Relaxed structures: Co3Ge2

Films of Co3Ge2 with (10-11) faces were cut to different thicknesses. Each has the bulk's composition, and bare surfaces. The in-plane lattice was held at the bulk's, and all atoms relaxed.

The (10-11) surface of Co3Ge2 (R-3m), 4.2 Å film, spin-polarized, relaxed in PBEsol:
10
Lattice="4.9378 0 0 -2.4689 6.0444 0 0 0 16.2427" pbc="T T F"
Ge 2.469 4.021 6.455
Co 0 4.081 6.636
Ge 2.469 0.345 7.406
Co 1.246 2.359 7.716
Co 3.692 2.359 7.716
Co -1.246 4.693 8.527
Co 1.246 4.693 8.527
Ge 0 0.664 8.837
Co 0 2.972 9.607
Ge 2.469 3.032 9.788

The (10-11) surface of Co3Ge2 (R-3m), 4.2 Å film, spin-polarized, relaxed in r2SCAN (doubtful):
10
Lattice="4.9494 0 0 -2.4747 6.2808 0 0 0 16.2427" pbc="T T F"
Ge 2.475 4.105 6.408
Co 0 4.269 6.605
Ge 2.475 0.372 7.494
Co 1.252 2.458 7.696
Co 3.697 2.458 7.696
Co -1.252 4.871 8.547
Co 1.252 4.871 8.547
Ge 0 0.675 8.749
Co 0 3.059 9.638
Ge 2.475 3.224 9.835

The (10-11) surface of Co3Ge2 (R-3m), 8.3 Å film, spin-polarized, relaxed in PBEsol:
20
Lattice="4.9378 0 0 -2.4689 6.0444 0 0 0 20.3983" pbc="T T F"
Ge 2.469 4.049 6.545
Co 0 4.056 6.648
Ge 2.469 0.307 7.327
Co 1.271 2.333 7.738
Co 3.666 2.333 7.738
Co -1.229 4.693 8.58
Co 1.229 4.693 8.58
Ge 0 0.631 8.731
Co 0 2.777 9.74
Ge 2.469 2.946 9.789
Ge 0 5.115 10.61
Co 2.469 5.284 10.658
Ge 0 1.386 11.667
Co -1.24 3.369 11.818
Co 1.24 3.369 11.818
Co -1.197 5.728 12.661
Co 1.197 5.728 12.661
Ge 2.469 1.709 13.071
Co 2.469 4.005 13.75
Ge 0 4.012 13.853

The (10-11) surface of Co3Ge2 (R-3m), 8.3 Å film, spin-polarized, relaxed in r2SCAN (doubtful):
20
Lattice="4.9494 0 0 -2.4747 6.2808 0 0 0 20.3983" pbc="T T F"
Ge 2.475 4.106 6.44
Co 0 4.223 6.613
Ge 2.475 0.34 7.314
Co 1.243 2.42 7.676
Co 3.707 2.42 7.676
Co -1.237 4.853 8.532
Co 1.237 4.853 8.532
Ge 0 0.633 8.69
Co 0 2.865 9.73
Ge 2.475 3.141 9.777
Ge 0 5.235 10.621
Co 2.475 5.511 10.668
Ge 0 1.462 11.708
Co -1.238 3.523 11.866
Co 1.238 3.523 11.866
Co -1.232 5.956 12.722
Co 1.232 5.956 12.722
Ge 2.475 1.756 13.085
Co 2.475 4.154 13.785
Ge 0 4.271 13.958

The (10-11) surface of Co3Ge2 (R-3m), 12.5 Å film, spin-polarized, relaxed in PBEsol:
30
Lattice="4.9378 0 0 -2.4689 6.0444 0 0 0 24.5539" pbc="T T F"
Co 0 4.05 6.642
Ge 2.469 4.051 6.56
Ge 2.469 0.307 7.339
Co 1.267 2.331 7.742
Co 3.67 2.331 7.742
Co -1.221 4.687 8.583
Co 1.221 4.687 8.583
Ge 0 0.623 8.747
Co 0 2.801 9.721
Ge 2.469 2.945 9.8
Co 2.469 5.243 10.649
Ge 0 5.106 10.679
Ge 0 1.346 11.581
Co -1.236 3.338 11.837
Co 1.236 3.338 11.837
Co -1.236 5.732 12.717
Co 1.236 5.732 12.717
Ge 2.469 1.679 12.973
Co 2.469 3.827 13.905
Ge 0 3.964 13.875
Ge 0 0.08 14.754
Co 2.469 0.224 14.832
Ge 2.469 2.402 15.807
Co -1.221 4.382 15.971
Co 1.221 4.382 15.971
Co 1.201 0.694 16.812
Co 3.736 0.694 16.812
Ge 0 2.718 17.215
Co 0 5.02 17.912
Ge 2.469 5.019 17.994

The (10-11) surface of Co3Ge2 (R-3m), 12.5 Å film, spin-polarized, relaxed in r2SCAN (doubtful):
30
Lattice="4.9494 0 0 -2.4747 6.2808 0 0 0 24.5539" pbc="T T F"
Ge 2.475 4.173 6.405
Co 0 4.293 6.589
Ge 2.475 0.396 7.263
Co 1.242 2.478 7.641
Co 3.707 2.478 7.641
Co -1.231 4.895 8.536
Co 1.231 4.895 8.536
Ge 0 0.668 8.642
Co 0 2.894 9.713
Ge 2.475 3.152 9.752
Co 2.475 5.499 10.635
Ge 0 5.268 10.662
Ge 0 1.422 11.579
Co -1.231 3.464 11.843
Co 1.231 3.464 11.843
Co -1.231 5.96 12.711
Co 1.231 5.96 12.711
Ge 2.475 1.722 12.975
Co 2.475 3.925 13.919
Ge 0 4.156 13.891
Co 2.475 0.249 14.841
Ge 2.475 6.273 14.802
Ge 2.475 2.476 15.912
Co -1.231 4.529 16.017
Co 1.231 4.529 16.017
Co 1.233 0.666 16.913
Co 3.717 0.666 16.913
Ge 0 2.747 17.291
Co 0 5.131 17.965
Ge 2.475 5.251 18.149

The (10-11) surface of Co3Ge2 (R-3m), 16.6 Å film, spin-polarized, relaxed in PBEsol:
40
Lattice="4.9378 0 0 -2.4689 6.0444 0 0 0 28.7095" pbc="T T F"
Co 0 4.057 6.645
Ge 2.469 4.053 6.557
Ge 2.469 0.312 7.339
Co 1.267 2.336 7.741
Co 3.671 2.336 7.741
Co -1.222 4.689 8.583
Co 1.222 4.689 8.583
Ge 0 0.628 8.746
Co 0 2.806 9.724
Ge 2.469 2.945 9.801
Co 2.469 5.244 10.644
Ge 0 5.109 10.686
Ge 0 1.345 11.586
Co -1.235 3.339 11.842
Co 1.235 3.339 11.842
Co -1.245 5.724 12.722
Co 1.245 5.724 12.722
Ge 2.469 1.672 12.976
Co 2.469 3.845 13.891
Ge 0 3.961 13.889
Ge 0 0.073 14.821
Co 2.469 0.188 14.818
Ge 2.469 2.362 15.734
Co -1.224 4.354 15.988
Co 1.224 4.354 15.988
Co 1.235 0.695 16.868
Co 3.703 0.695 16.868
Ge 0 2.688 17.124
Ge 2.469 4.969 18.023
Co 0 4.834 18.065
Ge 2.469 1.088 18.908
Co 0 1.228 18.986
Ge 0 3.405 19.964
Co -1.247 5.389 20.126
Co 1.247 5.389 20.126
Co 1.267 1.698 20.968
Co 3.671 1.698 20.968
Ge 2.469 3.722 21.37
Co 2.469 6.021 22.065
Ge 0 6.025 22.153

The (10-11) surface of Co3Ge2 (R-3m), 16.6 Å film, spin-polarized, relaxed in r2SCAN (doubtful):
40
Lattice="4.9494 0 0 -2.4747 6.2808 0 0 0 28.7095" pbc="T T F"
Ge 2.475 4.2 6.435
Co 0 4.327 6.607
Ge 2.475 0.431 7.272
Co 1.238 2.498 7.649
Co 3.712 2.498 7.649
Co -1.231 4.937 8.539
Co 1.231 4.937 8.539
Ge 0 0.71 8.665
Co 0 2.971 9.709
Ge 2.475 3.177 9.729
Co 2.475 5.519 10.622
Ge 0 5.298 10.66
Ge 0 1.445 11.552
Co -1.237 3.488 11.834
Co 1.237 3.488 11.834
Co -1.24 5.988 12.705
Co 1.24 5.988 12.705
Ge 2.475 1.745 12.965
Co 2.475 3.981 13.901
Ge 0 4.189 13.871
Ge 0 0.002 14.838
Co 2.475 0.21 14.809
Ge 2.475 2.447 15.744
Co -1.235 4.484 16.005
Co 1.235 4.484 16.005
Co 1.237 0.703 16.876
Co 3.712 0.703 16.876
Ge 0 2.746 17.157
Ge 2.475 5.174 18.05
Co 0 4.954 18.087
Ge 2.475 1.014 18.981
Co 0 1.22 19
Ge 0 3.481 20.044
Co -1.243 5.535 20.171
Co 1.243 5.535 20.171
Co 1.238 1.693 21.06
Co 3.712 1.693 21.06
Ge 2.475 3.76 21.437
Co 2.475 6.145 22.102
Ge 0 6.272 22.274
